Relaxed structures: Na2Ti3Cl8

One point defect at a time was put into Na2Ti3Cl8: Na vacancy (site 1 of 2); Ti interstitial. The perfect cell has 26 atoms. Its lattice was held, and the atoms relaxed.

Na2Ti3Cl8 (R3m), relaxed in r2SCAN (VASP):
{"group": "R3m", "cell": {"a": 6.891, "c": 20.314}, "sites": [["Cl", "3a", 0, 0, 0.3941], ["Cl", "3a", 0, 0, 0.5786], ["Cl", "9b", 0.0028, 0.5014, 0.4102], ["Cl", "9b", 0.1671, 0.3343, 0.932], ["Na", "3a", 0, 0, 0.1728], ["Na", "3a", 0, 0, 0.8416], ["Ti", "9b", 0.1975, 0.395, 0.3323]]}

Na2Ti3Cl8 (R3m), relaxed in PBEsol (VASP):
{"group": "R3m", "cell": {"a": 6.817, "c": 20.273}, "sites": [["Cl", "3a", 0, 0, 0.3933], ["Cl", "3a", 0, 0, 0.581], ["Cl", "9b", 0.0022, 0.5011, 0.4087], ["Cl", "9b", 0.1667, 0.3335, 0.9332], ["Na", "3a", 0, 0, 0.1732], ["Na", "3a", 0, 0, 0.8404], ["Ti", "9b", 0.1958, 0.3917, 0.3323]]}

A neutral Na vacancy (site 1 of 2) in Na2Ti3Cl8 (R3m), 26-atom cell, spin-polarized, relaxed in r2SCAN (VASP):
{"group": "R3m", "cell": {"a": 6.891, "c": 40.628}, "sites": [["Cl", "3a", 0, 0, 0.1969], ["Cl", "3a", 0, 0, 0.2893], ["Cl", "3a", 0, 0, 0.6978], ["Cl", "3a", 0, 0, 0.7897], ["Cl", "9b", 0.0025, 0.5012, 0.3005], ["Cl", "9b", 0.0029, 0.5014, 0.7992], ["Cl", "9b", 0.1673, 0.3346, 0.5375], ["Cl", "9b", 0.1694, 0.3388, 0.0382], ["Na", "3a", 0, 0, 0.0853], ["Na", "3a", 0, 0, 0.4205], ["Na", "3a", 0, 0, 0.9215], ["Ti", "9b", 0.0544, 0.5272, 0.9989], ["Ti", "9b", 0.0591, 0.5296, 0.5001]]}

A neutral Na vacancy (site 1 of 2) in Na2Ti3Cl8 (R3m), 26-atom cell, spin-polarized, relaxed in PBEsol (VASP):
{"group": "R3m", "cell": {"a": 6.817, "c": 40.546}, "sites": [["Cl", "3a", 0, 0, 0.2093], ["Cl", "3a", 0, 0, 0.3027], ["Cl", "3a", 0, 0, 0.7096], ["Cl", "3a", 0, 0, 0.8035], ["Cl", "9b", 0.0001, 0.5001, 0.7964], ["Cl", "9b", 0.0045, 0.5022, 0.2958], ["Cl", "9b", 0.1676, 0.3351, 0.5337], ["Cl", "9b", 0.1679, 0.3358, 0.0324], ["Na", "3a", 0, 0, 0.0794], ["Na", "3a", 0, 0, 0.5797], ["Na", "3a", 0, 0, 0.914], ["Ti", "9b", 0.1924, 0.3848, 0.3344], ["Ti", "9b", 0.1952, 0.3904, 0.8333]]}
